Computed properties of La3GeI5 (P-1)

This crystal was built from La3CI5 (P-1) by replacing C by Ge.

How was it computed?
The geometry is from PBEsol (VASP, 520 eV cutoff) under symmetry constraints. Single-point runs followed with the hybrid HSE06@PBE (GPAW).

Computing times, on virtual CPUs of a shared Intel Xeon server
Method | k-points | One run
PBEsol (VASP) | 3×3×2 | not given
HSE06@PBE (GPAW) | 2×1×1 | 2.7 min on 6 CPUs
One run is the wall time to compute the 18-atom cell from scratch, at fixed geometry with those k-points, plus any analysis of its bands, orbitals and charges, which differs between methods.

An atom moved by 0.9 Å as the cell relaxed, so its bonds may not be those that it was built with. Spin-orbit coupling is left out of the properties listed below, though the crystal holds I. The formation energy's elemental references include the I2 molecule.

What does the calculation predict?
Method | Band gap (eV) | Formation energy (eV/atom) | Volume per atom (Å³)
PBEsol | 0.33 | −1.470 | 39.06
HSE06@PBE | 0.86 | n/a | n/a

In PBEsol the gap is nearly direct; the valence edge is mainly La d; the conduction edge is mainly La d and La f. PBEsol in the program GPAW has no result, as it didn't converge within the allowed steps. LDA in the program GPAW has no result, as it didn't converge within the allowed steps.

What is known of its stability?
At 0 K, the machine-learned potential PET-OMAD-S finds no imaginary vibration in a supercell of 36 atoms.

Where are the atoms?
The crystal is triclinic (P-1). Its primitive cell in POSCAR format:
La3GeI5
1.0
8.4523 -0.0109 -0.1538
-2.6573 9.5348 -0.3407
-1.4562 -3.796 8.9094
Ge I La
2 10 6
Direct
0.1404 0.0568 0.0785
0.8596 0.9432 0.9215
0.1306 0.7117 0.6143
0.8885 0.6171 0.1639
0.1115 0.3829 0.8361
0.7379 0.9323 0.5223
0.2621 0.0677 0.4777
0.638 0.4888 0.6751
0.4593 0.8316 0.0709
0.8694 0.2883 0.3857
0.362 0.5112 0.3249
0.5407 0.1684 0.9291
0.5402 0.79 0.7202
0.029 0.7075 0.9114
0.116 0.0464 0.7661
0.971 0.2925 0.0886
0.884 0.9536 0.2339
0.4598 0.21 0.2798